Li2Bi2O2SSe (P4mm)

Li2Bi2O2SSe was built from Ag2Bi2O2SSe (P4mm) by replacing Ag by Li.

HSE06+D3: hybrid DFT (VASP), gave the structure
G0W0@r2SCAN: many-body GW (VASP), at the HSE06+D3 geometry

Computing times, on virtual CPUs of a shared Intel Xeon server
Method | k-points | One run
HSE06+D3 (VASP) | 4×4×2 | 3.9 min on 8 CPUs
r2SCAN+D3(BJ) (VASP) | 7×7×3 | 3.4 min on 1 CPU
TASK (VASP) | 7×7×3 | 2.2 min on 1 CPU
revM11 (VASP) | 4×4×2 | 3.7 min on 8 CPUs
G0W0@r2SCAN (VASP) | 4×4×2 | 13 min on 16 CPUs
evGW0@r2SCAN (VASP) | 4×4×2 | 18 min on 16 CPUs
One run is the wall time to compute the 8-atom cell from scratch, at fixed geometry with those k-points, plus any analysis of its bands, orbitals and charges, which differs between methods. Semilocal runs correct the energies, forces and stresses of HSE06+D3 (VASP) for a coarse k-mesh, and a single run's time leaves them out.

The G0W0@r2SCAN k-mesh misses a band edge, which was reached by a step of 0.30 eV along the r2SCAN+D3(BJ) bands. Spin-orbit coupling is left out of the properties listed below, though the crystal holds Bi. HSE06+D3 (VASP): In tests on layered crystals, this functional mostly had a layer's own lattice within 1%, but put the layers 2 to 3% too far apart. The HSE06+D3 k-mesh is coarse, which can put its gap about 0.05 eV off.

Property | Method and value
Band gap (eV) | HSE06+D3 gives 2.16, G0W0@r2SCAN gives 2.36
Volume per atom (Å³) | HSE06+D3 gives 16.59

In HSE06+D3 the gap is indirect; the valence edge is mainly Se p; the conduction edge is mainly Bi p. The self-consistent evGW0@r2SCAN in the program VASP gives a band gap of 2.39 eV. revM11 typically makes a semiconductor's gap 4.3 eV too wide. The hybrid revM11 in the program VASP disagrees on the band gap, giving 6.76 eV. Local-orbital LDA in the program SIESTA disagrees on the band gap, giving 1.25 eV.

At 0 K, rev-vdW-DF2 in the program VASP finds no imaginary vibration at the zone centre.

The crystal is tetragonal (P4mm). Its primitive cell in JSON:
{"lattice_angstrom": [[3.8986, 0.0, 0.0], [0.0, 3.8986, 0.0], [0.0, 0.0, 8.7295]], "species": ["O", "O", "S", "Se", "Li", "Li", "Bi", "Bi"], "fractional": [[0.5, 0.0, 0.4862], [0.0, 0.5, 0.4862], [0.5, 0.5, 0.1602], [0.0, 0.0, 0.8187], [0.5, 0.0, 0.001], [0.0, 0.5, 0.001], [0.0, 0.0, 0.3463], [0.5, 0.5, 0.6304]]}